Relaxed structures: AgBr

Films of AgBr were cut with (001) or (110) faces. Each has the bulk's composition, and bare surfaces. The in-plane lattice was held at the bulk's, and all atoms relaxed.

The (001) surface of AgBr (Fm-3m), 14.2 Å film, relaxed in r2SCAN (VASP):
10
Lattice="4.0891 0 0 0 4.0891 0 0 0 24.3486" pbc="T T F"
Br 0 0 6.297
Ag 2.045 2.045 6.503
Ag 0 0 9.21
Br 2.045 2.045 9.31
Br 0 0 12.174
Ag 2.045 2.045 12.174
Br 2.045 2.045 15.039
Ag 0 0 15.138
Ag 2.045 2.045 17.845
Br 0 0 18.052

The (001) surface of AgBr (Fm-3m), 14.2 Å film, relaxed in PBEsol (VASP):
10
Lattice="4.0107 0 0 0 4.0107 0 0 0 24.3486" pbc="T T F"
Br 0 0 6.411
Ag 2.005 2.005 6.614
Ag 0 0 9.269
Br 2.005 2.005 9.37
Br 0 0 12.174
Ag 2.005 2.005 12.174
Br 2.005 2.005 14.979
Ag 0 0 15.079
Ag 2.005 2.005 17.735
Br 0 0 17.937

The (110) surface of AgBr (Fm-3m), 14.0 Å film, relaxed in r2SCAN (VASP):
14
Lattice="4.0891 0 0 0 5.7829 0 0 0 25.037" pbc="T T F"
Br 2.045 0 6.326
Ag 2.045 2.891 6.636
Ag 0 0 8.272
Br 0 2.891 8.476
Br 2.045 0 10.451
Ag 2.045 2.891 10.53
Ag 0 0 12.518
Br 0 2.891 12.518
Ag 2.045 2.891 14.507
Br 2.045 0 14.586
Br 0 2.891 16.561
Ag 0 0 16.765
Ag 2.045 2.891 18.401
Br 2.045 0 18.711

The (110) surface of AgBr (Fm-3m), 14.0 Å film, relaxed in PBEsol (VASP):
14
Lattice="4.0107 0 0 0 5.6721 0 0 0 25.037" pbc="T T F"
Br 2.005 0 6.444
Ag 2.005 2.836 6.739
Ag 0 0 8.357
Br 0 2.836 8.553
Br 2.005 0 10.49
Ag 2.005 2.836 10.566
Ag 0 0 12.518
Br 0 2.836 12.518
Br 2.005 0 14.547
Ag 2.005 2.836 14.471
Br 0 2.836 16.484
Ag 0 0 16.68
Ag 2.005 2.836 18.298
Br 2.005 0 18.593
